Relaxed structures: Hf2ZrO

In Hf2ZrO, every Zr atom was replaced by Ti or Sn. Each began in the structure of Hf2ZrO, and the atoms and the lattice relaxed within its symmetry.

Hf2ZrO (Cc), relaxed in MS-B86bl (VASP):
{"group": "Cc", "cell": {"a": 9.66, "b": 5.6, "c": 6.063, "beta": 122.31}, "sites": [["Hf", "4a", 0.1703, 0.4098, 0.5004], ["Hf", "4a", 0.4998, 0.4196, 0.4999], ["O", "4a", 0.4217, 0.2543, 0.7505], ["Zr", "4a", 0.3385, 0.0828, 0.0013]]}

Hf2ZrO (Cc), relaxed in LDA (SIESTA):
{"group": "Cc", "cell": {"a": 9.488, "b": 5.501, "c": 5.966, "beta": 122.27}, "sites": [["Hf", "4a", 0.3298, 0.0892, 0.9996], ["Hf", "4a", 0.4995, 0.4187, 0.5002], ["O", "4a", 0.0785, 0.2461, 0.7495], ["Zr", "4a", 0.1619, 0.4166, 0.4986]]}

Hf2TiO (Cc), relaxed in PBEsol (our DFT code):
{"group": "Cc", "cell": {"a": 9.454, "b": 5.32, "c": 5.872, "beta": 122.07}, "sites": [["Hf", "4a", 0.331, 0.081, 0.9974], ["Hf", "4a", 0.4971, 0.4199, 0.4944], ["O", "4a", 0.0834, 0.2591, 0.7497], ["Ti", "4a", 0.1581, 0.4284, 0.5064]]}

Hf2TiO (Cc), relaxed in HSE06 (our DFT code):
{"group": "Cc", "cell": {"a": 9.507, "b": 5.387, "c": 5.905, "beta": 122.08}, "sites": [["Hf", "4a", 0.3315, 0.0855, 0.9968], ["Hf", "4a", 0.4981, 0.4183, 0.4966], ["O", "4a", 0.0833, 0.258, 0.7496], ["Ti", "4a", 0.1568, 0.429, 0.5049]]}

Hf2SnO (started in Cc), relaxed in PBEsol (our DFT code) (doubtful: it relaxed to a cell whose proportions differ from the given one's by over 8%):
{"group": "Fdd2", "cell": {"a": 5.663, "b": 9.548, "c": 10.547}, "sites": [["Hf", "16b", 0.0071, 0.1693, 0.5505], ["O", "8a", 0, 0, 0.6742], ["Sn", "8a", 0, 0, 0.0466]]}

Hf2SnO (Cc), relaxed in MS-B86bl (VASP):
{"group": "Cc", "cell": {"a": 9.582, "b": 5.7, "c": 7.128, "beta": 132.16}, "sites": [["Hf", "4a", 0.1585, 0.3817, 0.5031], ["Hf", "4a", 0.4971, 0.3686, 0.5032], ["O", "4a", 0.4512, 0.3746, 0.7504], ["Sn", "4a", 0.3235, 0.125, 0.9954]]}

Hf2SnO (Cc), relaxed in HSE06 (our DFT code):
{"group": "Cc", "cell": {"a": 9.626, "b": 5.725, "c": 7.149, "beta": 132.32}, "sites": [["Hf", "4a", 0.0945, 0.1307, 0.0034], ["Hf", "4a", 0.2568, 0.3808, 0.5033], ["O", "4a", 0.0494, 0.125, 0.251], ["Sn", "4a", 0.4211, 0.125, 0.9944]]}

Hf2SnO (Cc), relaxed in LDA (SIESTA):
{"group": "Cc", "cell": {"a": 9.448, "b": 5.599, "c": 7.041, "beta": 132.13}, "sites": [["Hf", "4a", 0.1583, 0.3828, 0.5031], ["Hf", "4a", 0.4969, 0.3671, 0.5031], ["O", "4a", 0.4514, 0.375, 0.7507], ["Sn", "4a", 0.3237, 0.1249, 0.9953]]}

Hf2TiO (Cc), held on the lattice of Hf2ZrO, relaxed in r2SCAN (our DFT code):
{"group": "Cc", "cell": {"a": 9.685, "b": 5.61, "c": 6.069, "beta": 122.28}, "sites": [["Hf", "4a", 0.3321, 0.0938, 0.996], ["Hf", "4a", 0.4993, 0.416, 0.4995], ["O", "4a", 0.0824, 0.2549, 0.7495], ["Ti", "4a", 0.156, 0.429, 0.5028]]}

Hf2TiO (Cc), held on the lattice of Hf2ZrO, relaxed in PBEsol (our DFT code):
{"group": "Cc", "cell": {"a": 9.6, "b": 5.553, "c": 6.027, "beta": 122.21}, "sites": [["Hf", "4a", 0.0011, 0.0835, 0.001], ["Hf", "4a", 0.1682, 0.4076, 0.5037], ["O", "4a", 0.4169, 0.2429, 0.7504], ["Ti", "4a", 0.3441, 0.071, 0.9969]]}

Hf2TiO (Cc), held on the lattice of Hf2ZrO, relaxed in HSE06 (our DFT code):
{"group": "Cc", "cell": {"a": 9.7, "b": 5.607, "c": 6.072, "beta": 122.25}, "sites": [["Hf", "4a", 0.0002, 0.0836, 0.0005], ["Hf", "4a", 0.1677, 0.4057, 0.5039], ["O", "4a", 0.4173, 0.2441, 0.7505], ["Ti", "4a", 0.345, 0.07, 0.9972]]}
